Relaxed structures: GaP

In GaP, a fraction x of the Ga atoms was replaced by In. Every composition used one cell of 12 atoms with 6 of these sites, and the atoms and the lattice relaxed.

InGa2P3 (Cmc21), relaxed in PBE (VASP):
{"group": "Cmc2_1", "cell": {"a": 11.958, "b": 6.907, "c": 6.55}, "sites": [["Ga", "8b", 0.1694, 0.3365, 0.9998], ["In", "4a", 0, 0.1718, 0.5004], ["P", "4a", 0, 0.186, 0.8922], ["P", "8b", 0.1764, 0.3423, 0.3662]]}

In2GaP3 (Cmc21), relaxed in PBEsol (GPAW):
{"group": "Cmc2_1", "cell": {"a": 12.145, "b": 7.013, "c": 6.647}, "sites": [["Ga", "4a", 0, 0.1613, 0.4992], ["In", "8b", 0.164, 0.3309, 0.0005], ["P", "4a", 0, 0.1507, 0.8594], ["P", "8b", 0.1588, 0.325, 0.3826]]}

In2GaP3 (Cmc21), relaxed in LDA (CP2K):
{"group": "Cmc2_1", "cell": {"a": 12.042, "b": 6.954, "c": 6.595}, "sites": [["Ga", "4a", 0, 0.1603, 0.4993], ["In", "8b", 0.1637, 0.331, 0.0005], ["P", "4a", 0, 0.1486, 0.8573], ["P", "8b", 0.1576, 0.3234, 0.3836]]}

InP (P63mc), relaxed in LDA (CP2K):
{"group": "P6_3mc", "cell": {"a": 4.12, "c": 6.772}, "sites": [["In", "2b", "1/3", "2/3", 0.4997], ["P", "2b", "1/3", "2/3", 0.1254]]}
